Crystal record: Ba3LaCrO6 (R-3c)

The starting structure is that of Sr3SmRhO6 (R-3c), with Rh replaced by Cr, Sm replaced by La, and Sr replaced by Ba.

VASP relaxed the atoms and the lattice in PBE+U, with PBE PAW potentials (O, Cr_pv, Ba_sv_GW, La), a 520 eV cutoff, Gaussian smearing of 0.05 eV, U = 3.7 eV on Cr d and 3×3×3 k-points along the computed cell's own vectors. r2SCAN was run once at that geometry, with no U, from the same starting spins. Its potential for Cr has the 3p shell in the core. The spins are collinear and spin–orbit coupling is left out, so no moment has an orbital part. An atom's moment is the part within a sphere round it, so the atoms' moments needn't add up to the cell's. In a test, such moments on V to Ni lay typically 0.2 to 0.4 μB from measured ordered moments. In a test, a search of spin orders like the one below ended with antiparallel spins for three in four known antiferromagnets, and with parallel ones for seven in eight ferromagnets.

Computing times, on virtual CPUs of a shared server
Method | k-points | Work | Runs | Total CPU time
PBE+U (VASP) | 3×3×3 | 1 cell of 22 atoms, relaxed | 3 | 60 min
r2SCAN (VASP) | 3×3×3 | 1 cell of 22 atoms, fixed geometry | 1 | 38 min
A total includes any relaxation, mostly from another method's geometry, and further runs for band edges, spin states, other properties or references, whose cells and meshes can differ.

The PBE+U formation energy is against the pure elements, each relaxed by the same method but with no U on Cr. It includes the fitted corrections of Wang et al. (2021) that the Materials Project uses: −0.687 eV for each O and −1.999 eV for each Cr. In a test on known compounds, such values lay typically 0.05 eV per atom from measured enthalpies, and over 0.18 in one case of ten. It doesn't show whether the crystal is stable against other compounds.

The crystal is trigonal, R-3c (No. 167, hexagonal axes), with a = 10.413 Å, c = 12.027 Å. These and the sites are of the conventional cell, and the computed one has 22 atoms.

Element | Site | Position | Spin moment in PBE+U (μB) | Spin moment in r2SCAN (μB)
O | 36f | 0.1697, 0.0191, 0.1053 | −0.01 | 0.00
Cr | 6b | 0, 0, 0 | 2.93 | 2.85
Ba | 18e | 0, 0.3665, 1/4 | 0.00 | 0.00
La | 6a | 0, 0, 1/4 | 0.02 | 0.02

Property | Method and value
Net spin moment of the 22-atom cell | PBE+U gives 6.00 μB, r2SCAN gives 6.01 μB
Formation energy | PBE+U gives −3.055 eV/atom
Volume | PBE+U gives 17.11 Å³ per atom

In PBE+U the state given has parallel spins, and a gap at the computed k-points. Its spins started with sizes of 4 μB on Cr. The crystal was first relaxed from a start with parallel spins, and one other pattern of signs was then tried at that geometry. The first state is the one given. The other had antiparallel spins that cancel, and lay within 1 meV per atom of Cr of it, above or below. So small a difference leaves the true order open. The relaxation kept the symmetry of the atoms and their starting spins. Any distortions of under 0.02 Å were then averaged out.